Relaxed structures: Sc2AlN3

The outermost plane of Sc on both faces of a (001) film of Sc2AlN3 was replaced by Ga, Y or In. The film has 12 atoms in its cell. They relaxed, at the in-plane lattice that an earlier step gave it.

A (001) film of Sc2AlN3, about 13 Å thick, relaxed in PBE (VASP):
12
Lattice="3.1256 0 0 0 3.1256 0 0 0 23.7862" pbc="T T F"
Sc 0 0 6.544
N 1.563 1.563 6.582
N 0 0 8.627
Al 1.563 1.563 8.62
Sc 0 0 10.749
N 1.563 1.563 10.707
Sc 1.563 1.563 13.037
N 0 0 13.08
Al 0 0 15.166
N 1.563 1.563 15.159
N 0 0 17.205
Sc 1.563 1.563 17.242

A (001) film of Sc2AlN3, about 13 Å thick, with Ga for the outermost Sc, relaxed in PBE (VASP):
12
Lattice="3.1256 0 0 0 3.1256 0 0 0 23.6816" pbc="T T F"
Ga 0 0 6.589
N 1.563 1.563 6.591
N 0 0 8.573
Al 1.563 1.563 8.591
Sc 0 0 10.696
N 1.563 1.563 10.665
N 0 0 13.016
Sc 1.563 1.563 12.985
Al 0 0 15.091
N 1.563 1.563 15.109
N 0 0 17.091
Ga 1.563 1.563 17.092

A (001) film of Sc2AlN3, about 13 Å thick, with Y for the outermost Sc, relaxed in PBE (VASP):
12
Lattice="3.1256 0 0 0 3.1256 0 0 0 23.6816" pbc="T T F"
Y 0 0 6.297
N 1.563 1.563 6.547
N 0 0 8.569
Al 1.563 1.563 8.586
Sc 0 0 10.696
N 1.563 1.563 10.66
N 0 0 13.022
Sc 1.563 1.563 12.986
Al 0 0 15.095
N 1.563 1.563 15.112
N 0 0 17.135
Y 1.563 1.563 17.385

A (001) film of Sc2AlN3, about 13 Å thick, with In for the outermost Sc, relaxed in PBE (VASP):
12
Lattice="3.1256 0 0 0 3.1256 0 0 0 23.6816" pbc="T T F"
In 0 0 6.337
N 1.563 1.563 6.47
N 0 0 8.564
Al 1.563 1.563 8.582
Sc 0 0 10.694
N 1.563 1.563 10.659
N 0 0 13.022
Sc 1.563 1.563 12.988
Al 0 0 15.099
N 1.563 1.563 15.118
N 0 0 17.212
In 1.563 1.563 17.344
